Relaxed structures: MnCu2SiS4

In MnCu2SiS4, every Mn atom was replaced by Zn or Cd. Each began in the structure of MnCu2SiS4, and the atoms and the lattice relaxed within its symmetry.

CdCu2SiS4 (Pmn21), held on the lattice of MnCu2SiS4, relaxed in HSE06:
{"group": "Pmn2_1", "cell": {"a": 7.553, "b": 6.456, "c": 6.199}, "sites": [["Cd", "2a", 0, 0.6517, 0.5062], ["Cu", "4b", 0.2471, 0.8241, 0.0009], ["S", "2a", 0, 0.2938, 0.6658], ["S", "2a", 0, 0.6365, 0.0998], ["S", "4b", 0.2243, 0.1603, 0.1328], ["Si", "2a", 0, 0.319, 0.0078]]}

CdCu2SiS4 (Pmn21), held on the lattice of MnCu2SiS4, relaxed in PBEsol:
{"group": "Pmn2_1", "cell": {"a": 7.402, "b": 6.3, "c": 6.101}, "sites": [["Cd", "2a", 0, 0.651, 0.504], ["Cu", "4b", 0.2475, 0.8243, 0.9999], ["S", "2a", 0, 0.289, 0.6613], ["S", "2a", 0, 0.6454, 0.0985], ["S", "4b", 0.2274, 0.1554, 0.1375], ["Si", "2a", 0, 0.3192, 0.0084]]}

CdCu2SiS4 (Pmn21), held on the lattice of MnCu2SiS4, relaxed in r2SCAN:
{"group": "Pmn2_1", "cell": {"a": 7.491, "b": 6.379, "c": 6.159}, "sites": [["Cd", "2a", 0, 0.6529, 0.5044], ["Cu", "4b", 0.2476, 0.8243, 0.0006], ["S", "2a", 0, 0.2909, 0.6638], ["S", "2a", 0, 0.6409, 0.0972], ["S", "4b", 0.225, 0.1574, 0.1363], ["Si", "2a", 0, 0.3184, 0.0078]]}
